Relaxed structures: CdZn3O4

Biaxial strain was applied to CdZn3O4 in the (100) plane. Positive strain is tensile. Indices refer to the conventional cell of the ordered crystal (Cm). On the hexagonal axes of the simpler crystal in which Zn and Cd aren't told apart, (100) is of the type {0001}. The atoms and the rest of the lattice relaxed, so that the only stress is the imposed one.

CdZn3O4 (Cm), relaxed in PBEsol (VASP):
{"group": "Cm", "cell": {"a": 22.24, "b": 3.302, "c": 5.796, "beta": 104.85}, "sites": [["Cd", "2a", 0.1216, 0.5, 0.9586], ["Cd", "2a", 0.3763, 0, 0.7151], ["O", "2a", 0.0197, 0.5, 0.8587], ["O", "2a", 0.0331, 0, 0.3668], ["O", "2a", 0.1569, 0.5, 0.3428], ["O", "2a", 0.1606, 0, 0.8057], ["O", "2a", 0.2743, 0, 0.6037], ["O", "2a", 0.28, 0.5, 0.1126], ["O", "2a", 0.4075, 0, 0.1008], ["O", "2a", 0.4098, 0.5, 0.5454], ["Zn", "2a", 0.1266, 0, 0.4609], ["Zn", "2a", 0.2489, 0.5, 0.4121], ["Zn", "2a", 0.2514, 0, 0.9148], ["Zn", "2a", 0.373, 0.5, 0.2053], ["Zn", "2a", 0.4998, 0, 0.1788], ["Zn", "2a", 0.4999, 0.5, 0.6572]]}

CdZn3O4 (Cm), -2% biaxial strain in the (100) plane, relaxed in PBEsol (VASP):
{"group": "Cm", "cell": {"a": 22.659, "b": 3.236, "c": 5.681, "beta": 104.3}, "sites": [["Cd", "2a", 0.1193, 0.5, 0.9536], ["Cd", "2a", 0.3734, 0, 0.7127], ["O", "2a", 0.0207, 0.5, 0.8611], ["O", "2a", 0.0347, 0, 0.3704], ["O", "2a", 0.1579, 0.5, 0.3411], ["O", "2a", 0.1623, 0, 0.8086], ["O", "2a", 0.2746, 0, 0.6028], ["O", "2a", 0.2821, 0.5, 0.1143], ["O", "2a", 0.4092, 0, 0.1018], ["O", "2a", 0.4109, 0.5, 0.5484], ["Zn", "2a", 0.1259, 0, 0.4604], ["Zn", "2a", 0.2473, 0.5, 0.4073], ["Zn", "2a", 0.2506, 0, 0.915], ["Zn", "2a", 0.3727, 0.5, 0.2053], ["Zn", "2a", 0.4986, 0.5, 0.6566], ["Zn", "2a", 0.4991, 0, 0.18]]}

CdZn3O4 (Cm), -1% biaxial strain in the (100) plane, relaxed in PBEsol (VASP):
{"group": "Cm", "cell": {"a": 22.451, "b": 3.269, "c": 5.739, "beta": 104.57}, "sites": [["Cd", "2a", 0.1204, 0.5, 0.9563], ["Cd", "2a", 0.3748, 0, 0.7138], ["O", "2a", 0.0202, 0.5, 0.8599], ["O", "2a", 0.0339, 0, 0.3685], ["O", "2a", 0.1574, 0.5, 0.3421], ["O", "2a", 0.1614, 0, 0.8071], ["O", "2a", 0.2745, 0, 0.6033], ["O", "2a", 0.281, 0.5, 0.1134], ["O", "2a", 0.4084, 0, 0.1013], ["O", "2a", 0.4104, 0.5, 0.5468], ["Zn", "2a", 0.1262, 0, 0.4606], ["Zn", "2a", 0.2481, 0.5, 0.4099], ["Zn", "2a", 0.251, 0, 0.9149], ["Zn", "2a", 0.3728, 0.5, 0.2052], ["Zn", "2a", 0.4993, 0.5, 0.657], ["Zn", "2a", 0.4995, 0, 0.1793]]}

CdZn3O4 (Cm), +1% biaxial strain in the (100) plane, relaxed in PBEsol (VASP):
{"group": "Cm", "cell": {"a": 22.023, "b": 3.335, "c": 5.855, "beta": 105.16}, "sites": [["Cd", "2a", 0.1227, 0.5, 0.9602], ["Cd", "2a", 0.3777, 0, 0.7165], ["O", "2a", 0.0191, 0.5, 0.8576], ["O", "2a", 0.0324, 0, 0.3654], ["O", "2a", 0.1563, 0.5, 0.3428], ["O", "2a", 0.1597, 0, 0.8042], ["O", "2a", 0.2741, 0, 0.604], ["O", "2a", 0.279, 0.5, 0.112], ["O", "2a", 0.4067, 0, 0.1004], ["O", "2a", 0.4091, 0.5, 0.5444], ["Zn", "2a", 0.0003, 0.5, 0.1788], ["Zn", "2a", 0.0006, 0, 0.6573], ["Zn", "2a", 0.1271, 0, 0.4609], ["Zn", "2a", 0.2497, 0.5, 0.4144], ["Zn", "2a", 0.2518, 0, 0.9149], ["Zn", "2a", 0.3732, 0.5, 0.2057]]}

CdZn3O4 (Cm), +2% biaxial strain in the (100) plane, relaxed in PBEsol (VASP):
{"group": "Cm", "cell": {"a": 21.797, "b": 3.368, "c": 5.913, "beta": 105.49}, "sites": [["Cd", "2a", 0.124, 0.5, 0.9623], ["Cd", "2a", 0.3792, 0, 0.7179], ["O", "2a", 0.0185, 0.5, 0.8566], ["O", "2a", 0.0317, 0, 0.364], ["O", "2a", 0.1557, 0.5, 0.343], ["O", "2a", 0.1588, 0, 0.8028], ["O", "2a", 0.2739, 0, 0.6041], ["O", "2a", 0.2779, 0.5, 0.1109], ["O", "2a", 0.4058, 0, 0.0998], ["O", "2a", 0.4084, 0.5, 0.5433], ["Zn", "2a", 0.0007, 0.5, 0.1789], ["Zn", "2a", 0.0012, 0, 0.6576], ["Zn", "2a", 0.1275, 0, 0.4612], ["Zn", "2a", 0.2504, 0.5, 0.4163], ["Zn", "2a", 0.2523, 0, 0.9147], ["Zn", "2a", 0.3735, 0.5, 0.206]]}

CdZn3O4 (Cm), +2% biaxial strain in the (100) plane, other dimensions held, relaxed in PBEsol (VASP):
{"group": "Cm", "cell": {"a": 22.27, "b": 3.368, "c": 5.913, "beta": 105.13}, "sites": [["Cd", "2a", 0.123, 0.5, 0.9598], ["Cd", "2a", 0.3774, 0, 0.7155], ["O", "2a", 0.0197, 0.5, 0.8576], ["O", "2a", 0.0323, 0, 0.3655], ["O", "2a", 0.1562, 0.5, 0.3424], ["O", "2a", 0.1598, 0, 0.804], ["O", "2a", 0.2741, 0, 0.6042], ["O", "2a", 0.2793, 0.5, 0.1125], ["O", "2a", 0.4067, 0, 0.0993], ["O", "2a", 0.4091, 0.5, 0.5453], ["Zn", "2a", 0.0001, 0.5, 0.1779], ["Zn", "2a", 0.0002, 0, 0.6575], ["Zn", "2a", 0.1269, 0, 0.4611], ["Zn", "2a", 0.2493, 0.5, 0.4149], ["Zn", "2a", 0.2516, 0, 0.9149], ["Zn", "2a", 0.3736, 0.5, 0.2068]]}
